Tetragonal Hf2Zr2MnFe3 from first principles

This crystal was derived from Hf4MnFe3 (P4/mmm) by making a 2 + 2 superlattice of Hf and Zr (001) planes.

Method
Structure relaxed by PBEsol in our DFT code. Also run on that structure: r2SCAN (Quantum ESPRESSO). Relaxed separately: the hybrid HSE06 (our DFT code) and the machine-learned potential MACE-MPA-0.

Computing times, on virtual CPUs of a shared AMD EPYC server
Method | k-points | One run
PBEsol (our DFT code) | 13×13×3 | 1.9 min on 1 CPU
r2SCAN (Quantum ESPRESSO) | 13×13×3 | not given
HSE06 (our DFT code) | 12×12×3 | 2 min on 16 CPUs
HISS (our DFT code) | 12×12×3 | 2.8 min on 16 CPUs
MACE-MPA-0 | n/a | under 1 s on 1 CPU
PBEsol+DMFT (w2dynamics) | 12×12×4 | not given
One run is the wall time to compute the 8-atom cell from scratch, at fixed geometry with those k-points, plus any analysis of its bands, orbitals and charges, which differs between methods. DMFT's k-points and times are for primitive cells, which can have fewer atoms, and one run covers its bands and all the iterations of its loop.

The formation energy's elemental references include antiferromagnetic fcc Mn. HSE06 tends to make a metal's bands too wide and its moments too large, so a GGA is often nearer to measurement. The density of states is a broadened average over interpolated bands, and can be 20% or more from the value at the Fermi level itself. The spins were started parallel, and another order may lie lower. A review of the runs doubts the density of states from PBEsol (our DFT code), as the average over energy may be far from the value at the Fermi level itself, and can even change the other way.

Structure
The crystal is tetragonal (P4mm). Its primitive cell in POSCAR format:
Hf2Zr2MnFe3
1.0
3.1147 0 0
0 3.1147 0
0 0 12.4738
Mn Fe Zr Hf
1 3 2 2
Direct
0.5 0.5 0.9985
0.5 0.5 0.5017
0.5 0.5 0.2531
0.5 0.5 0.7472
0 0 0.1235
0 0 0.3757
0 0 0.8745
0 0 0.6259

Properties
Formation energy (eV/atom): PBEsol gives −0.248, MACE-MPA-0 gives −0.226
Spin moment per atom (μB): PBEsol gives 0.02, HSE06 gives 0.60, r2SCAN gives 0.58
Volume per atom (Å³): PBEsol gives 15.13, MACE-MPA-0 gives 15.81
Bulk modulus (GPa): MACE-MPA-0 gives 139
Density of states within 0.4 eV of E_F (states/eV per atom): PBEsol gives 0.72, HSE06 gives 0.57, r2SCAN gives 1.01

It has no band gap in PBEsol, and the states at the Fermi level are mainly Fe d and Mn d. It has none in HSE06 either. Dynamical mean-field theory (PBEsol+DMFT in w2dynamics; U = 6.6 eV and J = 0.82 eV on Fe d; U = 6 eV and J = 0.76 eV on Mn d) describes the paramagnet at 600 K. Such results depend on U and J. The paramagnet is a Fermi liquid. It has a mass enhancement of 1.4 and no large unscreened d moment.

Stability
At 0 K, MACE-MPA-0 finds no imaginary vibration in a supercell of 32 atoms.